Ti2MoPtSi4 (Pm)

The starting structure is that of TiSi (Pnma), with 1/4 of the Ti replaced by Mo and 1/4 of the Ti replaced by Pt in one ordered arrangement.

PBEsol: plane-wave DFT, gave the structure
PET-MAD-S 1.6: machine-learned potential, relaxed for itself
r2SCAN: meta-GGA DFT, relaxed for itself

Computing times, on virtual CPUs of a shared Intel Xeon (Granite Rapids) server
Method | k-points | One run
PBEsol | 8×11×6 | 3.8 min on 1 CPU
r2SCAN | 8×11×6 | 2.1 min on 2 CPUs
PET-MAD-S 1.6 | n/a | under 1 s on 1 CPU
One run is the wall time to compute the 8-atom cell from scratch, at fixed geometry with those k-points, plus any analysis of its bands, orbitals and charges, which differs between methods.

A machine-learned potential finds that this structure, once disturbed, distorts and gains at least 11 meV per atom. The density of states is a broadened average over interpolated bands, and can be 20% or more from the value at the Fermi level itself.

Monoclinic, Pm (No. 6), with a = 4.793 Å, b = 3.630 Å, c = 6.805 Å, β = 98.7°
Si 1b (0.841, 1/2, 0.475), 1a (0.182, 0, 0.531), 1a (0.247, 0, 0.027), 1b (0.675, 1/2, 0.969)
Ti 1b (0.341, 1/2, 0.304), 1a (0.694, 0, 0.702)
Mo 1a (0.816, 0, 0.216)
Pt 1b (0.204, 1/2, 0.776)

Property | PBEsol | PET-MAD-S 1.6 | r2SCAN
Formation energy (eV/atom) | −0.549 | −0.491 | −0.483
Volume per atom (Å³) | 14.63 | 14.88 | 14.90
Bulk modulus (GPa) | n/a | 154 | n/a
Density of states at E_F (states/eV per atom) | 0.46 | n/a | 0.39

It has no band gap in PBEsol, and the states at the Fermi level are mainly Ti d and Mo d.

At 0 K, PET-MAD-S 1.6 finds it unstable, with imaginary vibration in a supercell of 64 atoms (down to 52i cm⁻¹).